Relaxed structures: Cu2FeGeSe4

In Cu2FeGeSe4, one Cu atom in 8 was replaced by Co, Ni or Zn. All runs used one cell of 32 atoms, in which the atoms and the lattice relaxed.

Co substituting for Cu in Cu2FeGeSe4 (Fmm2), 1 in 8, spin-polarized, relaxed in PBEsol:
32
Lattice="5.5152 -5.5207 0.0274 5.5179 5.5234 -0.0109 0.0165 -0.038 10.9655" pbc="T T T"
Fe 0.037 0.017 0.004
Fe 5.478 0.011 0.022
Ge 8.272 2.759 0.021
Se 6.848 -1.325 1.411
Se 9.701 1.324 1.422
Se 1.367 -1.297 1.476
Se 4.151 1.311 1.46
Cu 5.535 -2.774 2.745
Cu 5.531 2.763 2.742
Co 2.808 -0.02 2.762
Cu 8.284 -0.015 2.76
Se 1.479 1.381 3.994
Se 4.088 -1.44 4.058
Se 9.615 -1.431 4.099
Se 6.937 1.405 4.078
Fe 2.769 2.706 5.446
Ge 0.023 -0.018 5.488
Ge 5.527 -0.026 5.49
Fe 8.283 2.74 5.474
Se 6.962 -1.468 6.886
Se 4.094 1.394 6.891
Se 9.607 1.416 6.904
Se 6.944 4.054 6.888
Cu 5.522 -2.773 8.238
Cu 2.759 -0.037 8.228
Cu 8.272 -0.02 8.239
Cu 5.517 2.733 8.233
Se 6.863 -4.192 9.569
Se 4.173 -1.371 9.575
Se 9.718 -1.337 9.579
Se 6.836 1.306 9.583
Ge 8.296 -2.78 10.974

Co substituting for Cu in Cu2FeGeSe4 (Fmm2), 1 in 8, spin-polarized, relaxed in r2SCAN:
32
Lattice="5.5956 -5.6139 0.0197 5.587 5.6053 -0.0125 0.0074 -0.0323 11.0417" pbc="T T T"
Fe 0.026 0.017 0.006
Fe 5.567 0.014 0.005
Ge 8.378 2.801 0.008
Se 6.986 -1.397 1.406
Se 4.146 1.42 1.41
Se 9.768 1.392 1.41
Se 1.424 -1.39 1.453
Cu 5.614 -2.832 2.735
Co 2.897 -0.048 2.815
Cu 8.39 -0.017 2.773
Cu 5.59 2.795 2.75
Se 9.791 -1.411 4.119
Se 1.411 1.36 4.055
Se 6.966 1.37 4.103
Se 4.228 -1.483 4.152
Ge 0.012 -0.018 5.521
Ge 5.598 -0.02 5.538
Fe 2.793 2.775 5.496
Fe 8.369 2.752 5.533
Se 6.994 -1.425 6.936
Se 4.188 1.371 6.931
Se 6.98 4.179 6.922
Se 4.21 -4.238 6.951
Cu 5.597 -2.822 8.291
Cu 2.796 -0.034 8.287
Cu 8.387 -0.016 8.291
Cu 5.583 2.782 8.276
Se 7 -4.22 9.633
Se 4.181 -1.442 9.639
Se 9.795 -1.414 9.633
Se 6.982 1.388 9.636
Ge 8.386 -2.808 11.026

Ni substituting for Cu in Cu2FeGeSe4 (Fmm2), 1 in 8, spin-polarized, relaxed in PBEsol:
32
Lattice="5.5123 -5.4972 0 5.5239 5.5089 0 0 0 10.9678" pbc="T T T"
Ge 2.746 -2.739 0.018
Fe 0.017 -0.003 0.005
Fe 5.502 0.009 0.005
Ge 2.772 2.744 0.018
Se 4.185 -4.17 1.413
Se 6.846 -1.321 1.413
Se 1.351 -1.275 1.46
Se 4.167 1.281 1.46
Ni 2.759 0.003 2.743
Cu 8.277 0.009 2.745
Cu 5.521 2.757 2.72
Cu 5.515 -2.746 2.762
Se 4.058 -1.382 4.026
Se 1.46 1.387 4.026
Se 6.939 1.429 4.074
Se 4.103 4.085 4.074
Ge 5.517 -5.488 5.475
Fe 2.761 -2.724 5.459
Ge 5.513 -0.003 5.475
Fe 2.757 2.73 5.459
Se 4.077 -4.063 6.884
Se 6.954 -1.429 6.884
Se 4.1 1.427 6.89
Se 6.942 4.088 6.89
Cu 5.515 -2.746 8.223
Cu 2.759 0.003 8.222
Cu 8.277 0.009 8.225
Cu 5.521 2.757 8.235
Se 4.173 -1.336 9.563
Se 1.346 1.342 9.563
Se 6.855 1.339 9.57
Se 4.187 4.176 9.57

Zn substituting for Cu in Cu2FeGeSe4 (Fmm2), 1 in 8, spin-polarized, relaxed in PBEsol:
32
Lattice="5.5452 -5.5479 0 5.5569 5.5595 -0.0002 -0.0001 -0.0002 11.0099" pbc="T T T"
Se 6.889 -1.318 1.414
Se 9.764 1.335 1.414
Se 4.243 1.388 1.383
Se 6.864 4.177 1.383
Cu 5.548 -2.771 2.705
Zn 2.775 0.003 2.751
Cu 8.326 0.009 2.753
Cu 5.554 2.783 2.803
Se 6.933 -4.086 4.125
Se 4.163 -1.456 4.125
Se 9.66 -1.416 4.093
Se 6.993 1.433 4.093
Fe 8.335 -2.754 5.51
Ge 5.571 0.036 5.541
Fe 8.318 2.772 5.509
Ge 5.537 5.529 5.541
Se 4.107 -4.11 6.928
Se 6.989 -1.432 6.928
Se 4.106 1.453 6.935
Se 7.002 4.112 6.935
Cu 5.548 -2.771 8.255
Cu 2.775 0.003 8.259
Cu 8.326 0.009 8.258
Cu 5.554 2.783 8.261
Se 6.884 -4.206 9.582
Se 4.212 -1.337 9.582
Se 9.758 -1.332 9.588
Se 6.895 1.349 9.588
Fe 5.535 -5.536 10.981
Ge 2.802 -2.799 10.985
Ge 8.294 -2.744 10.985
Fe 5.561 -0.007 10.981

Zn substituting for Cu in Cu2FeGeSe4 (Fmm2), 1 in 8, spin-polarized, relaxed in r2SCAN:
32
Lattice="5.6206 -5.6219 0 5.6187 5.62 0 0 -0.0001 11.1021" pbc="T T T"
Se 7.019 -1.385 1.424
Se 4.254 1.425 1.398
Se 9.84 1.383 1.424
Se 6.984 4.194 1.398
Cu 5.62 -2.811 2.727
Zn 2.81 0 2.775
Cu 8.429 -0.001 2.778
Cu 5.619 2.81 2.825
Se 9.821 -1.407 4.127
Se 7.038 1.404 4.127
Se 7 -4.182 4.152
Se 4.24 -1.441 4.152
Fe 8.445 -2.79 5.57
Ge 5.636 0.029 5.579
Fe 8.414 2.787 5.569
Ge 5.602 5.59 5.579
Se 4.213 -4.212 6.981
Se 1.42 -1.419 6.987
Se 7.027 -1.411 6.981
Se 4.2 1.418 6.987
Cu 5.62 -2.811 8.327
Cu 2.81 0 8.329
Cu 8.429 -0.001 8.328
Cu 5.619 2.81 8.327
Se 4.223 -1.399 9.665
Se 1.397 1.397 9.665
Se 7.025 1.407 9.671
Se 4.214 4.212 9.671
Ge 2.841 -2.829 11.083
Ge 8.4 -2.794 11.083
Fe 5.641 -0.017 11.072
Fe 11.218 0.014 11.072
